Computed properties of Li3AgBr4 (Pm-3m)

Li3AgBr4 was modelled from AgBr (Fm-3m) by replacing 75% of the Ag by Li in an ordered pattern.

We optimised the atoms and lattice with plane-wave PBEsol in VASP, keeping the symmetry. We then ran the hybrid HSE06@PBE (GPAW) on the result.

Computing times, on virtual CPUs of a shared server
Method | k-points | One run
PBEsol (VASP) | 4×4×4 | not given
r2SCAN+D3(BJ) (VASP) | 4×4×4 | not given
HSE06@PBE (GPAW) | 3×3×3 | 37 s on 2 CPUs
One run is the wall time to compute the 8-atom cell from scratch, at fixed geometry with those k-points, plus any analysis of its bands, orbitals and charges, which differs between methods.

The HSE06@PBE k-mesh misses a band edge, which was reached by a step of 0.69 eV along the PBEsol bands. The thermal expansion is from quasi-harmonic theory to first order, for the perfect crystal. Against 85 measured crystals, PBEsol's mean coefficient was typically 8% off in insulators and 12% in metals, mostly too low, and one time in ten a quarter off or more. The phonons were computed in supercells, with k-meshes of their own. The learned potential's expansion is only a rough guide: typically 10% off PBEsol's, and at times a third or more. The heat capacity is that of harmonic phonons and any free electrons at the static lattice, with the work of expansion. Against 97 measured crystals, PBEsol's heat capacity was typically 1.5% off, and one time in ten 5% or more.

Property | PBEsol | HSE06@PBE
Band gap (eV) | 1.02 | 2.51
Volume per atom (Å³) | 21.19 | n/a
Mean linear thermal expansion coefficient at 300 K (10⁻⁶/K) | 37.5 | n/a
Heat capacity at constant pressure at 300 K (J/(K·mol of atoms)) | 25.8 | n/a

In PBEsol the gap is indirect; the valence edge is mainly Ag d and Br p; the conduction edge is mainly Ag s.

At 0 K, PBEsol finds no imaginary vibration at the zone centre. Its PBEsol energy of mixing from AgBr and LiBr in the Fm-3m structure is +13 meV/atom.

data_Li3AgBr4
_symmetry_space_group_name_H-M 'Pm-3m'
_symmetry_Int_Tables_number 221
_cell_length_a 5.534
_cell_length_b 5.534
_cell_length_c 5.534
_cell_angle_alpha 90
_cell_angle_beta 90
_cell_angle_gamma 90
loop_
_atom_site_label
_atom_site_fract_x
_atom_site_fract_y
_atom_site_fract_z
Br1 0 0.5 0.5
Br2 0 0 0
Li1 0 0 0.5
Ag1 0.5 0.5 0.5